Relaxed structures: Ti6AlSiC4

A uniaxial stress strained Ti6AlSiC4 along [11-20]. Positive strain is tensile. Indices refer to the conventional cell of the ordered crystal (P-6m2). The atoms and the rest of the lattice relaxed, so that the only stress is the imposed one.

Ti6AlSiC4 (P-6m2), -1% uniaxial strain along [11-20], relaxed in PBE (VASP):
{"group": "Amm2", "cell": {"a": 18.21, "b": 3.047, "c": 5.34}, "sites": [["Al", "2b", 0.5, 0, 0.9978], ["C", "4c", 0.1734, 0, 0.6668], ["C", "4c", 0.315, 0, 0.3334], ["Si", "2a", 0, 0, 0.0018], ["Ti", "4c", 0.1125, 0, 0.3339], ["Ti", "4c", 0.2435, 0, 0], ["Ti", "4c", 0.3744, 0, 0.6662]]}

Ti6AlSiC4 (P-6m2), -2% uniaxial strain along [11-20], relaxed in PBE (VASP):
{"group": "Amm2", "cell": {"a": 18.251, "b": 3.016, "c": 5.35}, "sites": [["Al", "2b", 0.5, 0, 0.9955], ["C", "4c", 0.1734, 0, 0.6669], ["C", "4c", 0.315, 0, 0.3334], ["Si", "2a", 0, 0, 0.0037], ["Ti", "4c", 0.1125, 0, 0.3345], ["Ti", "4c", 0.2435, 0, 0], ["Ti", "4c", 0.3745, 0, 0.6656]]}

Ti6AlSiC4 (P-6m2), -3% uniaxial strain along [11-20], relaxed in PBE (VASP):
{"group": "Amm2", "cell": {"a": 18.293, "b": 2.985, "c": 5.36}, "sites": [["Al", "2b", 0.5, 0, 0.9931], ["C", "4c", 0.1735, 0, 0.6671], ["C", "4c", 0.315, 0, 0.3333], ["Si", "2a", 0, 0, 0.0057], ["Ti", "4c", 0.1125, 0, 0.3351], ["Ti", "4c", 0.2435, 0, 0], ["Ti", "4c", 0.3746, 0, 0.665]]}

Ti6AlSiC4 (P-6m2), -3% uniaxial strain along [11-20], other dimensions held, relaxed in PBE (VASP):
{"group": "Amm2", "cell": {"a": 18.17, "b": 2.985, "c": 5.331}, "sites": [["Al", "2b", 0.5, 0, 0.9937], ["C", "4c", 0.1735, 0, 0.6672], ["C", "4c", 0.3153, 0, 0.3332], ["Si", "2a", 0, 0, 0.0052], ["Ti", "4c", 0.1122, 0, 0.3351], ["Ti", "4c", 0.2437, 0, 0], ["Ti", "4c", 0.3753, 0, 0.6651]]}
